Relaxed structures: Mg3HgS2Se2

In Mg3HgS2Se2, every Hg atom was replaced by Be or Zn. Each began in the structure of Mg3HgS2Se2, and the atoms and the lattice relaxed within its symmetry.

Mg3HgS2Se2 (R3m), relaxed in LDA (our DFT code):
{"group": "R3m", "cell": {"a": 4.099, "c": 39.906}, "sites": [["Hg", "3a", 0, 0, 0.7493], ["Mg", "3a", 0, 0, 0.0029], ["Mg", "3a", 0, 0, 0.2503], ["Mg", "3a", 0, 0, 0.498], ["S", "3a", 0, 0, 0.4374], ["S", "3a", 0, 0, 0.6863], ["Se", "3a", 0, 0, 0.1866], ["Se", "3a", 0, 0, 0.9391]]}

Mg3HgS2Se2 (R3m), relaxed in r2SCAN+D3(BJ) (our DFT code):
{"group": "R3m", "cell": {"a": 4.133, "c": 40.334}, "sites": [["Hg", "3a", 0, 0, 0.2509], ["Mg", "3a", 0, 0, 0.5015], ["Mg", "3a", 0, 0, 0.7497], ["Mg", "3a", 0, 0, 0.9975], ["S", "3a", 0, 0, 0.3141], ["S", "3a", 0, 0, 0.5619], ["Se", "3a", 0, 0, 0.0611], ["Se", "3a", 0, 0, 0.8132]]}

Mg3BeS2Se2 (R3m), relaxed in r2SCAN (our DFT code):
{"group": "R3m", "cell": {"a": 3.959, "c": 39.43}, "sites": [["Be", "3a", 0, 0, 0.7478], ["Mg", "3a", 0, 0, 0.0074], ["Mg", "3a", 0, 0, 0.2497], ["Mg", "3a", 0, 0, 0.4921], ["S", "3a", 0, 0, 0.4301], ["S", "3a", 0, 0, 0.6953], ["Se", "3a", 0, 0, 0.1851], ["Se", "3a", 0, 0, 0.9427]]}

Mg3BeS2Se2 (R3m), relaxed in PBEsol (VASP):
{"group": "R3m", "cell": {"a": 3.936, "c": 39.466}, "sites": [["Be", "3a", 0, 0, 0.2519], ["Mg", "3a", 0, 0, 0.5085], ["Mg", "3a", 0, 0, 0.7505], ["Mg", "3a", 0, 0, 0.9925], ["S", "3a", 0, 0, 0.3043], ["S", "3a", 0, 0, 0.5704], ["Se", "3a", 0, 0, 0.057], ["Se", "3a", 0, 0, 0.815]]}

Mg3BeS2Se2 (R3m), relaxed in LDA (our DFT code):
{"group": "R3m", "cell": {"a": 3.894, "c": 39.086}, "sites": [["Be", "3a", 0, 0, 0.2518], ["Mg", "3a", 0, 0, 0.5084], ["Mg", "3a", 0, 0, 0.7506], ["Mg", "3a", 0, 0, 0.9926], ["S", "3a", 0, 0, 0.3043], ["S", "3a", 0, 0, 0.5703], ["Se", "3a", 0, 0, 0.057], ["Se", "3a", 0, 0, 0.8149]]}

Mg3BeS2Se2 (R3m), relaxed in r2SCAN+D3(BJ) (our DFT code):
{"group": "R3m", "cell": {"a": 3.934, "c": 39.275}, "sites": [["Be", "3a", 0, 0, 0.7479], ["Mg", "3a", 0, 0, 0.0073], ["Mg", "3a", 0, 0, 0.2496], ["Mg", "3a", 0, 0, 0.492], ["S", "3a", 0, 0, 0.43], ["S", "3a", 0, 0, 0.6953], ["Se", "3a", 0, 0, 0.1851], ["Se", "3a", 0, 0, 0.9428]]}

Mg3ZnS2Se2 (R3m), relaxed in r2SCAN (our DFT code):
{"group": "R3m", "cell": {"a": 4.047, "c": 39.925}, "sites": [["Mg", "3a", 0, 0, 0.0051], ["Mg", "3a", 0, 0, 0.2499], ["Mg", "3a", 0, 0, 0.4948], ["S", "3a", 0, 0, 0.4334], ["S", "3a", 0, 0, 0.691], ["Se", "3a", 0, 0, 0.1856], ["Se", "3a", 0, 0, 0.9407], ["Zn", "3a", 0, 0, 0.7495]]}

Mg3ZnS2Se2 (R3m), relaxed in PBEsol (VASP):
{"group": "R3m", "cell": {"a": 4.03, "c": 39.886}, "sites": [["Mg", "3a", 0, 0, 0.0053], ["Mg", "3a", 0, 0, 0.2498], ["Mg", "3a", 0, 0, 0.4944], ["S", "3a", 0, 0, 0.4331], ["S", "3a", 0, 0, 0.6913], ["Se", "3a", 0, 0, 0.1856], ["Se", "3a", 0, 0, 0.941], ["Zn", "3a", 0, 0, 0.7495]]}

Mg3ZnS2Se2 (R3m), relaxed in r2SCAN+D3(BJ) (our DFT code):
{"group": "R3m", "cell": {"a": 4.024, "c": 39.726}, "sites": [["Mg", "3a", 0, 0, 0.5052], ["Mg", "3a", 0, 0, 0.7502], ["Mg", "3a", 0, 0, 0.9949], ["S", "3a", 0, 0, 0.309], ["S", "3a", 0, 0, 0.5666], ["Se", "3a", 0, 0, 0.0592], ["Se", "3a", 0, 0, 0.8144], ["Zn", "3a", 0, 0, 0.2505]]}

Mg3ZnS2Se2 (R3m), relaxed in LDA (SIESTA):
{"group": "R3m", "cell": {"a": 4.016, "c": 39.746}, "sites": [["Mg", "3a", 0, 0, 0.5056], ["Mg", "3a", 0, 0, 0.7502], ["Mg", "3a", 0, 0, 0.9947], ["S", "3a", 0, 0, 0.3087], ["S", "3a", 0, 0, 0.567], ["Se", "3a", 0, 0, 0.0589], ["Se", "3a", 0, 0, 0.8144], ["Zn", "3a", 0, 0, 0.2505]]}
